Relaxed structures: Cd3Hg2S5

In Cd3Hg2S5, every S atom was replaced by Se or Te. Each began in the structure of Cd3Hg2S5, and the atoms and the lattice relaxed within its symmetry.

Cd3Hg2Se5 (R3m), relaxed in HSE06 (our DFT code):
{"group": "R3m", "cell": {"a": 4.355, "c": 53.295}, "sites": [["Cd", "3a", 0, 0, 0.0003], ["Cd", "3a", 0, 0, 0.4], ["Cd", "3a", 0, 0, 0.7999], ["Hg", "3a", 0, 0, 0.1998], ["Hg", "3a", 0, 0, 0.6001], ["Se", "3a", 0, 0, 0.1496], ["Se", "3a", 0, 0, 0.3501], ["Se", "3a", 0, 0, 0.55], ["Se", "3a", 0, 0, 0.7499], ["Se", "3a", 0, 0, 0.9503]]}

Cd3Hg2Se5 (R3m), relaxed in PBEsol+D3 (SIESTA):
{"group": "R3m", "cell": {"a": 4.295, "c": 52.329}, "sites": [["Cd", "3a", 0, 0, 0.0006], ["Cd", "3a", 0, 0, 0.4001], ["Cd", "3a", 0, 0, 0.7996], ["Hg", "3a", 0, 0, 0.1995], ["Hg", "3a", 0, 0, 0.6006], ["Se", "3a", 0, 0, 0.1491], ["Se", "3a", 0, 0, 0.3501], ["Se", "3a", 0, 0, 0.5501], ["Se", "3a", 0, 0, 0.7496], ["Se", "3a", 0, 0, 0.9506]]}

Cd3Hg2Te5 (R3m), relaxed in HSE06 (our DFT code):
{"group": "R3m", "cell": {"a": 4.642, "c": 56.817}, "sites": [["Cd", "3a", 0, 0, 0.1999], ["Cd", "3a", 0, 0, 0.6], ["Cd", "3a", 0, 0, 0], ["Hg", "3a", 0, 0, 0.4], ["Hg", "3a", 0, 0, 0.7999], ["Te", "3a", 0, 0, 0.05], ["Te", "3a", 0, 0, 0.25], ["Te", "3a", 0, 0, 0.45], ["Te", "3a", 0, 0, 0.6501], ["Te", "3a", 0, 0, 0.85]]}

Cd3Hg2Te5 (R3m), relaxed in PBEsol+D3 (SIESTA):
{"group": "R3m", "cell": {"a": 4.567, "c": 55.747}, "sites": [["Cd", "3a", 0, 0, 0.0003], ["Cd", "3a", 0, 0, 0.4], ["Cd", "3a", 0, 0, 0.7997], ["Hg", "3a", 0, 0, 0.1999], ["Hg", "3a", 0, 0, 0.6004], ["Te", "3a", 0, 0, 0.1497], ["Te", "3a", 0, 0, 0.3499], ["Te", "3a", 0, 0, 0.5502], ["Te", "3a", 0, 0, 0.7497], ["Te", "3a", 0, 0, 0.9502]]}

Cd3Hg2Se5 (R3m), held on the lattice of Cd3Hg2S5, relaxed in r2SCAN (our DFT code):
{"group": "R3m", "cell": {"a": 4.172, "c": 51.031}, "sites": [["Cd", "3a", 0, 0, 0.0007], ["Cd", "3a", 0, 0, 0.4001], ["Cd", "3a", 0, 0, 0.7997], ["Hg", "3a", 0, 0, 0.1995], ["Hg", "3a", 0, 0, 0.6002], ["Se", "3a", 0, 0, 0.1491], ["Se", "3a", 0, 0, 0.3502], ["Se", "3a", 0, 0, 0.55], ["Se", "3a", 0, 0, 0.7497], ["Se", "3a", 0, 0, 0.9508]]}

Cd3Hg2Se5 (R3m), held on the lattice of Cd3Hg2S5, relaxed in PBEsol (our DFT code):
{"group": "R3m", "cell": {"a": 4.135, "c": 50.565}, "sites": [["Cd", "3a", 0, 0, 0.2004], ["Cd", "3a", 0, 0, 0.5999], ["Cd", "3a", 0, 0, 0.9993], ["Hg", "3a", 0, 0, 0.3997], ["Hg", "3a", 0, 0, 0.8006], ["Se", "3a", 0, 0, 0.0492], ["Se", "3a", 0, 0, 0.2503], ["Se", "3a", 0, 0, 0.4499], ["Se", "3a", 0, 0, 0.6498], ["Se", "3a", 0, 0, 0.8509]]}

Cd3Hg2Se5 (R3m), held on the lattice of Cd3Hg2S5, relaxed in HSE06 (our DFT code):
{"group": "R3m", "cell": {"a": 4.174, "c": 51.066}, "sites": [["Cd", "3a", 0, 0, 0.0005], ["Cd", "3a", 0, 0, 0.4001], ["Cd", "3a", 0, 0, 0.7998], ["Hg", "3a", 0, 0, 0.1996], ["Hg", "3a", 0, 0, 0.6002], ["Se", "3a", 0, 0, 0.1494], ["Se", "3a", 0, 0, 0.3501], ["Se", "3a", 0, 0, 0.55], ["Se", "3a", 0, 0, 0.7498], ["Se", "3a", 0, 0, 0.9506]]}

Cd3Hg2Se5 (R3m), held on the lattice of Cd3Hg2S5, relaxed in PBEsol+D3 (SIESTA):
{"group": "R3m", "cell": {"a": 4.111, "c": 50.206}, "sites": [["Cd", "3a", 0, 0, 0.2004], ["Cd", "3a", 0, 0, 0.5998], ["Cd", "3a", 0, 0, 0.9991], ["Hg", "3a", 0, 0, 0.3996], ["Hg", "3a", 0, 0, 0.8008], ["Se", "3a", 0, 0, 0.049], ["Se", "3a", 0, 0, 0.2504], ["Se", "3a", 0, 0, 0.4499], ["Se", "3a", 0, 0, 0.6498], ["Se", "3a", 0, 0, 0.8512]]}
